Relaxed structures: SrNiTeO6

Biaxial strain was applied to SrNiTeO6 in the (0001) plane. Positive strain is tensile. Indices refer to the conventional cell of the ordered crystal (P312). The atoms and the rest of the lattice relaxed, so that the only stress is the imposed one.

SrNiTeO6 (P312), +1.2% biaxial strain in the (0001) plane, relaxed in r2SCAN:
{"group": "P312", "cell": {"a": 5.072, "c": 5.398}, "sites": [["Ni", "1d", "1/3", "2/3", 0.5], ["O", "6l", 0.0075, 0.3829, 0.6967], ["Sr", "1a", 0, 0, 0], ["Te", "1f", "2/3", "1/3", 0.5]]}

SrNiTeO6 (P312), +1.2% biaxial strain in the (0001) plane, relaxed in PBEsol:
{"group": "P312", "cell": {"a": 5.079, "c": 5.359}, "sites": [["Ni", "1d", "1/3", "2/3", 0.5], ["O", "6l", 0.0095, 0.3836, 0.6991], ["Sr", "1a", 0, 0, 0], ["Te", "1f", "2/3", "1/3", 0.5]]}

SrNiTeO6 (P312), +1.2% biaxial strain in the (0001) plane, relaxed in r2SCAN+rVV10:
{"group": "P312", "cell": {"a": 5.06, "c": 5.358}, "sites": [["Ni", "1d", "1/3", "2/3", 0.5], ["O", "6l", 0.0079, 0.383, 0.6981], ["Sr", "1a", 0, 0, 0], ["Te", "1f", "2/3", "1/3", 0.5]]}

SrNiTeO6 (P312), +2.4% biaxial strain in the (0001) plane, relaxed in r2SCAN:
{"group": "P312", "cell": {"a": 5.132, "c": 5.339}, "sites": [["Ni", "1d", "1/3", "2/3", 0.5], ["O", "6l", 0.0067, 0.3843, 0.6978], ["Sr", "1a", 0, 0, 0], ["Te", "1f", "2/3", "1/3", 0.5]]}

SrNiTeO6 (P312), +2.4% biaxial strain in the (0001) plane, relaxed in PBEsol:
{"group": "P312", "cell": {"a": 5.139, "c": 5.299}, "sites": [["Ni", "1d", "1/3", "2/3", 0.5], ["O", "6l", 0.0087, 0.3849, 0.7002], ["Sr", "1a", 0, 0, 0], ["Te", "1f", "2/3", "1/3", 0.5]]}

SrNiTeO6 (P312), +2.4% biaxial strain in the (0001) plane, relaxed in r2SCAN+rVV10:
{"group": "P312", "cell": {"a": 5.12, "c": 5.295}, "sites": [["Ni", "1d", "1/3", "2/3", 0.5], ["O", "6l", 0.0071, 0.3845, 0.6994], ["Sr", "1a", 0, 0, 0], ["Te", "1f", "2/3", "1/3", 0.5]]}

SrNiTeO6 (P312), +3.6% biaxial strain in the (0001) plane, relaxed in r2SCAN:
{"group": "P312", "cell": {"a": 5.193, "c": 5.28}, "sites": [["Ni", "1d", "1/3", "2/3", 0.5], ["O", "6l", 0.0058, 0.3854, 0.699], ["Sr", "1a", 0, 0, 0], ["Te", "1f", "2/3", "1/3", 0.5]]}

SrNiTeO6 (P312), +3.6% biaxial strain in the (0001) plane, relaxed in PBEsol:
{"group": "P312", "cell": {"a": 5.199, "c": 5.238}, "sites": [["Ni", "1d", "1/3", "2/3", 0.5], ["O", "6l", 0.0079, 0.386, 0.7014], ["Sr", "1a", 0, 0, 0], ["Te", "1f", "2/3", "1/3", 0.5]]}

SrNiTeO6 (P312), +3.6% biaxial strain in the (0001) plane, relaxed in r2SCAN+rVV10:
{"group": "P312", "cell": {"a": 5.18, "c": 5.233}, "sites": [["Ni", "1d", "1/3", "2/3", 0.5], ["O", "6l", 0.0063, 0.3856, 0.7007], ["Sr", "1a", 0, 0, 0], ["Te", "1f", "2/3", "1/3", 0.5]]}

SrNiTeO6 (P312), +3.6% biaxial strain in the (0001) plane, other dimensions held, relaxed in r2SCAN:
{"group": "P312", "cell": {"a": 5.193, "c": 5.458}, "sites": [["Ni", "1d", "1/3", "2/3", 0.5], ["O", "6l", 0.0056, 0.3844, 0.6936], ["Sr", "1a", 0, 0, 0], ["Te", "1f", "2/3", "1/3", 0.5]]}

SrNiTeO6 (P312), +3.6% biaxial strain in the (0001) plane, other dimensions held, relaxed in PBEsol:
{"group": "P312", "cell": {"a": 5.199, "c": 5.42}, "sites": [["Ni", "1d", "1/3", "2/3", 0.5], ["O", "6l", 0.0077, 0.3851, 0.6958], ["Sr", "1a", 0, 0, 0], ["Te", "1f", "2/3", "1/3", 0.5]]}

SrNiTeO6 (P312), +3.6% biaxial strain in the (0001) plane, other dimensions held, relaxed in r2SCAN+rVV10:
{"group": "P312", "cell": {"a": 5.18, "c": 5.421}, "sites": [["Ni", "1d", "1/3", "2/3", 0.5], ["O", "6l", 0.006, 0.3844, 0.6949], ["Sr", "1a", 0, 0, 0], ["Te", "1f", "2/3", "1/3", 0.5]]}
